Relaxed structures: Ba2Zn2BiSbF2

In Ba2Zn2BiSbF2, every Ba atom was replaced by Sr or Pb. Each began in the structure of Ba2Zn2BiSbF2, and the atoms and the lattice relaxed within its symmetry.

Ba2Zn2BiSbF2 (P4mm), relaxed in r2SCAN (our DFT code):
{"group": "P4mm", "cell": {"a": 4.486, "c": 9.806}, "sites": [["Ba", "1a", 0, 0, 0.0234], ["Ba", "1b", 0.5, 0.5, 0.3174], ["Bi", "1b", 0.5, 0.5, 0.8357], ["F", "2c", 0, 0.5, 0.1684], ["Sb", "1a", 0, 0, 0.4986], ["Zn", "2c", 0, 0.5, 0.6625]]}

Ba2Zn2BiSbF2 (P4mm), relaxed in MS0 (VASP):
{"group": "P4mm", "cell": {"a": 4.49, "c": 9.765}, "sites": [["Ba", "1a", 0, 0, 0.0233], ["Ba", "1b", 0.5, 0.5, 0.319], ["Bi", "1b", 0.5, 0.5, 0.8329], ["F", "2c", 0, 0.5, 0.1688], ["Sb", "1a", 0, 0, 0.5012], ["Zn", "2c", 0, 0.5, 0.6615]]}

Ba2Zn2BiSbF2 (P4mm), relaxed in r2SCAN+rVV10+SOC (our DFT code):
{"group": "P4mm", "cell": {"a": 4.476, "c": 9.623}, "sites": [["Ba", "1a", 0, 0, 0.022], ["Ba", "1b", 0.5, 0.5, 0.3176], ["Bi", "1b", 0.5, 0.5, 0.839], ["F", "2c", 0, 0.5, 0.1679], ["Sb", "1a", 0, 0, 0.4973], ["Zn", "2c", 0, 0.5, 0.6626]]}

Ba2Zn2BiSbF2 (P4mm), relaxed in HSE06 (our DFT code):
{"group": "P4mm", "cell": {"a": 4.485, "c": 9.906}, "sites": [["Ba", "1a", 0, 0, 0.0242], ["Ba", "1b", 0.5, 0.5, 0.3168], ["Bi", "1b", 0.5, 0.5, 0.8356], ["F", "2c", 0, 0.5, 0.1684], ["Sb", "1a", 0, 0, 0.4983], ["Zn", "2c", 0, 0.5, 0.6626]]}

Ba2Zn2BiSbF2 (P4mm), relaxed in BLYP (SIESTA):
{"group": "P4mm", "cell": {"a": 4.604, "c": 10.167}, "sites": [["Ba", "1a", 0, 0, 0.0269], ["Ba", "1b", 0.5, 0.5, 0.3157], ["Bi", "1b", 0.5, 0.5, 0.8355], ["F", "2c", 0, 0.5, 0.1691], ["Sb", "1a", 0, 0, 0.4972], ["Zn", "2c", 0, 0.5, 0.6617]]}

Sr2Zn2BiSbF2 (P4mm), relaxed in PBEsol (our DFT code):
{"group": "P4mm", "cell": {"a": 4.297, "c": 9.396}, "sites": [["Bi", "1b", 0.5, 0.5, 0.8489], ["F", "2c", 0, 0.5, 0.1688], ["Sb", "1a", 0, 0, 0.4839], ["Sr", "1a", 0, 0, 0.0351], ["Sr", "1b", 0.5, 0.5, 0.3087], ["Zn", "2c", 0, 0.5, 0.6613]]}

Sr2Zn2BiSbF2 (P4mm), relaxed in MS0 (VASP):
{"group": "P4mm", "cell": {"a": 4.341, "c": 9.547}, "sites": [["Bi", "1b", 0.5, 0.5, 0.8413], ["F", "2c", 0, 0.5, 0.172], ["Sb", "1a", 0, 0, 0.4872], ["Sr", "1a", 0, 0, 0.0382], ["Sr", "1b", 0.5, 0.5, 0.3122], ["Zn", "2c", 0, 0.5, 0.657]]}

Sr2Zn2BiSbF2 (P4mm), relaxed in r2SCAN+rVV10+SOC (our DFT code):
{"group": "P4mm", "cell": {"a": 4.314, "c": 9.393}, "sites": [["Bi", "1b", 0.5, 0.5, 0.85], ["F", "2c", 0, 0.5, 0.1681], ["Sb", "1a", 0, 0, 0.4852], ["Sr", "1a", 0, 0, 0.034], ["Sr", "1b", 0.5, 0.5, 0.3071], ["Zn", "2c", 0, 0.5, 0.6622]]}

Sr2Zn2BiSbF2 (P4mm), relaxed in HSE06 (our DFT code):
{"group": "P4mm", "cell": {"a": 4.341, "c": 9.589}, "sites": [["Bi", "1b", 0.5, 0.5, 0.8469], ["F", "2c", 0, 0.5, 0.1684], ["Sb", "1a", 0, 0, 0.4865], ["Sr", "1a", 0, 0, 0.0357], ["Sr", "1b", 0.5, 0.5, 0.3065], ["Zn", "2c", 0, 0.5, 0.6623]]}

Sr2Zn2BiSbF2 (P4mm), relaxed in BLYP (SIESTA):
{"group": "P4mm", "cell": {"a": 4.441, "c": 9.893}, "sites": [["Bi", "1b", 0.5, 0.5, 0.8463], ["F", "2c", 0, 0.5, 0.1695], ["Sb", "1a", 0, 0, 0.4851], ["Sr", "1a", 0, 0, 0.0387], ["Sr", "1b", 0.5, 0.5, 0.3058], ["Zn", "2c", 0, 0.5, 0.661]]}

Pb2Zn2BiSbF2 (P4mm), relaxed in PBEsol (our DFT code):
{"group": "P4mm", "cell": {"a": 4.177, "c": 9.951}, "sites": [["Bi", "1b", 0.5, 0.5, 0.8501], ["F", "2c", 0, 0.5, 0.1701], ["Pb", "1a", 0, 0, 0.0255], ["Pb", "1b", 0.5, 0.5, 0.3195], ["Sb", "1a", 0, 0, 0.4831], ["Zn", "2c", 0, 0.5, 0.6592]]}

Pb2Zn2BiSbF2 (P4mm), relaxed in MS0 (VASP):
{"group": "P4mm", "cell": {"a": 4.174, "c": 10.024}, "sites": [["Bi", "1b", 0.5, 0.5, 0.849], ["F", "2c", 0, 0.5, 0.1699], ["Pb", "1a", 0, 0, 0.0234], ["Pb", "1b", 0.5, 0.5, 0.3209], ["Sb", "1a", 0, 0, 0.4846], ["Zn", "2c", 0, 0.5, 0.6596]]}

Pb2Zn2BiSbF2 (P4mm), relaxed in r2SCAN+rVV10+SOC (our DFT code):
{"group": "P4mm", "cell": {"a": 4.2, "c": 9.943}, "sites": [["Bi", "1b", 0.5, 0.5, 0.8496], ["F", "2c", 0, 0.5, 0.1685], ["Pb", "1a", 0, 0, 0.0276], ["Pb", "1b", 0.5, 0.5, 0.3191], ["Sb", "1a", 0, 0, 0.4847], ["Zn", "2c", 0, 0.5, 0.6594]]}

Pb2Zn2BiSbF2 (P4mm), relaxed in HSE06 (our DFT code):
{"group": "P4mm", "cell": {"a": 4.285, "c": 9.795}, "sites": [["Bi", "1b", 0.5, 0.5, 0.8514], ["F", "2c", 0, 0.5, 0.1698], ["Pb", "1a", 0, 0, 0.0211], ["Pb", "1b", 0.5, 0.5, 0.3151], ["Sb", "1a", 0, 0, 0.4859], ["Zn", "2c", 0, 0.5, 0.6619]]}

Pb2Zn2BiSbF2 (P4mm), relaxed in BLYP (SIESTA):
{"group": "P4mm", "cell": {"a": 4.352, "c": 10.492}, "sites": [["Bi", "1b", 0.5, 0.5, 0.8481], ["F", "2c", 0, 0.5, 0.1712], ["Pb", "1a", 0, 0, 0.0277], ["Pb", "1b", 0.5, 0.5, 0.3108], ["Sb", "1a", 0, 0, 0.4885], ["Zn", "2c", 0, 0.5, 0.6597]]}

Sr2Zn2BiSbF2 (P4mm), held on the lattice of Ba2Zn2BiSbF2, relaxed in r2SCAN (our DFT code):
{"group": "P4mm", "cell": {"a": 4.494, "c": 9.766}, "sites": [["Bi", "1b", 0.5, 0.5, 0.8403], ["F", "2c", 0, 0.5, 0.1689], ["Sb", "1a", 0, 0, 0.4908], ["Sr", "1a", 0, 0, 0.0424], ["Sr", "1b", 0.5, 0.5, 0.3033], ["Zn", "2c", 0, 0.5, 0.6612]]}

Sr2Zn2BiSbF2 (P4mm), held on the lattice of Ba2Zn2BiSbF2, relaxed in PBEsol (our DFT code):
{"group": "P4mm", "cell": {"a": 4.449, "c": 9.588}, "sites": [["Bi", "1b", 0.5, 0.5, 0.8426], ["F", "2c", 0, 0.5, 0.1692], ["Sb", "1a", 0, 0, 0.4877], ["Sr", "1a", 0, 0, 0.0423], ["Sr", "1b", 0.5, 0.5, 0.305], ["Zn", "2c", 0, 0.5, 0.6604]]}

Sr2Zn2BiSbF2 (P4mm), held on the lattice of Ba2Zn2BiSbF2, relaxed in MS0 (VASP):
{"group": "P4mm", "cell": {"a": 4.489, "c": 9.754}, "sites": [["Bi", "1b", 0.5, 0.5, 0.8368], ["F", "2c", 0, 0.5, 0.1697], ["Sb", "1a", 0, 0, 0.4935], ["Sr", "1a", 0, 0, 0.0415], ["Sr", "1b", 0.5, 0.5, 0.306], ["Zn", "2c", 0, 0.5, 0.6599]]}

Sr2Zn2BiSbF2 (P4mm), held on the lattice of Ba2Zn2BiSbF2, relaxed in r2SCAN+rVV10+SOC (our DFT code):
{"group": "P4mm", "cell": {"a": 4.475, "c": 9.617}, "sites": [["Bi", "1b", 0.5, 0.5, 0.844], ["F", "2c", 0, 0.5, 0.1684], ["Sb", "1a", 0, 0, 0.4894], ["Sr", "1a", 0, 0, 0.0408], ["Sr", "1b", 0.5, 0.5, 0.3028], ["Zn", "2c", 0, 0.5, 0.6616]]}

Sr2Zn2BiSbF2 (P4mm), held on the lattice of Ba2Zn2BiSbF2, relaxed in HSE06 (our DFT code):
{"group": "P4mm", "cell": {"a": 4.49, "c": 9.88}, "sites": [["Bi", "1b", 0.5, 0.5, 0.8398], ["F", "2c", 0, 0.5, 0.1687], ["Sb", "1a", 0, 0, 0.4909], ["Sr", "1a", 0, 0, 0.0421], ["Sr", "1b", 0.5, 0.5, 0.3035], ["Zn", "2c", 0, 0.5, 0.6615]]}

Sr2Zn2BiSbF2 (P4mm), held on the lattice of Ba2Zn2BiSbF2, relaxed in BLYP (SIESTA):
{"group": "P4mm", "cell": {"a": 4.608, "c": 10.143}, "sites": [["Bi", "1b", 0.5, 0.5, 0.8406], ["F", "2c", 0, 0.5, 0.1693], ["Sb", "1a", 0, 0, 0.4894], ["Sr", "1a", 0, 0, 0.0455], ["Sr", "1b", 0.5, 0.5, 0.3006], ["Zn", "2c", 0, 0.5, 0.6611]]}
